SrZrPt4 (F-43m)

This crystal was built from BaZrPt4 (F-43m; itself made from PrAl2 by substitution) by replacing Ba by Sr.

How was it computed?
We optimised the atoms and lattice with plane-wave PBEsol in GPAW, keeping the symmetry. For comparison we relaxed it with the machine-learned potential PET-OMat-S.

Computing times, on virtual CPUs of a shared server
Method | k-points | One run
PBEsol (GPAW) | 8×8×8 | 1.8 min on 2 CPUs
rSCAN (VASP) | 8×8×8 | not given
PET-OMat-S | n/a | under 1 s on 1 CPU
One run is the wall time to compute the 6-atom cell from scratch, at fixed geometry with those k-points, plus any analysis of its bands, orbitals and charges, which differs between methods.

A machine-learned potential finds that this structure, once disturbed, distorts and gains at least 10 meV per atom. The density of states is a broadened average over interpolated bands, and can be 20% or more from the value at the Fermi level itself.

Where are the atoms?
The crystal is cubic, F-43m (No. 216), with a = 7.589 Å. Its sites are Zr 4c (1/4, 1/4, 1/4); Sr 4a (0, 0, 0); Pt 16e (0.125, 0.125, 0.625).

What is known of its stability?
At 0 K, PET-OMat-S finds it unstable against strain.

What does the calculation predict?
Formation energy (eV/atom): PBEsol gives −0.688, PET-OMat-S gives −0.712
Volume per atom (Å³): PBEsol gives 18.21, PET-OMat-S gives 18.89
Density of states at E_F (states/eV per atom): PBEsol gives 0.48

It has no band gap in PBEsol.